Crystal record: C12H4Sb2Se2 (P-1)

This crystal was derived from C12H4N2S2 (P-1) by replacing S by Se, then replacing N by Sb.

Method
Structure relaxed by r2SCAN+D3(BJ) in our DFT code. Relaxed separately: rVV10 (our DFT code).

Computing times, on virtual CPUs of a shared AMD EPYC server
Method | k-points | One run
r2SCAN+D3(BJ) (our DFT code) | 8×4×2 | 3 min on 2 CPUs
r2SCAN+D3(BJ) (VASP) | 8×4×2 | not given
rVV10 (our DFT code) | 8×4×2 | 2.2 min on 2 CPUs
mTASK (VASP) | 8×4×2 | not given
r2SCAN+rVV10 (our DFT code) | 8×4×2 | 96 s on 2 CPUs
HSE06+D3(BJ) (our DFT code) | 8×4×2 | 2.6 min on 12 CPUs
One run is the wall time to compute the 40-atom cell from scratch, at fixed geometry with those k-points, plus any analysis of its bands, orbitals and charges, which differs between methods.

An atom moved by 1.6 Å as the cell relaxed, so its bonds may not be those that it was built with. The cell's proportions changed by 46% as it relaxed. The formation energy's elemental references include diamond-cubic C. The density of states is a broadened average over interpolated bands, and can be 20% or more from the value at the Fermi level itself.

Structure
data_C12H4Sb2Se2
_symmetry_space_group_name_H-M 'P-1'
_symmetry_Int_Tables_number 2
_cell_length_a 3.442
_cell_length_b 9.511
_cell_length_c 17.549
_cell_angle_alpha 76.54
_cell_angle_beta 86.83
_cell_angle_gamma 80.33
loop_
_atom_site_label
_atom_site_fract_x
_atom_site_fract_y
_atom_site_fract_z
H1 0.097 0.1795 0.4826
H2 0.5466 0.0521 0.423
H3 0.3777 0.0297 0.0772
H4 0.632 0.7839 0.0372
C1 0.1526 0.1684 0.5438
C2 0.3359 0.0475 0.5954
C3 0.3548 0.0657 0.6725
C4 0.1869 0.2056 0.6823
C5 0.2184 0.2104 0.7618
C6 0.4056 0.0726 0.8033
C7 0.4719 0.0659 0.8832
C8 0.3426 0.1933 0.9061
C9 0.5089 0.0239 0.2509
C10 0.3532 0.1704 0.2327
C11 0.2761 0.2623 0.2893
C12 0.2914 0.2564 0.1528
Sb1 0.7292 0.3515 0.3295
Sb2 0.7784 0.34 0.089
Se1 0.0166 0.6737 0.4104
Se2 0.1042 0.3435 0.8249

Properties
Method | Formation energy (eV/atom) | Volume per atom (Å³) | Density of states within 0.4 eV of E_F (states/eV per atom)
r2SCAN+D3(BJ) | 0.422 | 13.77 | 0.11
rVV10 | 0.379 | 13.90 | 0.12

It has no band gap in r2SCAN+D3(BJ), and the states at the Fermi level are mainly C p and Sb p. It has none in HSE06+D3(BJ) either.

Stability
In r2SCAN+D3(BJ) it is unstable against its elements.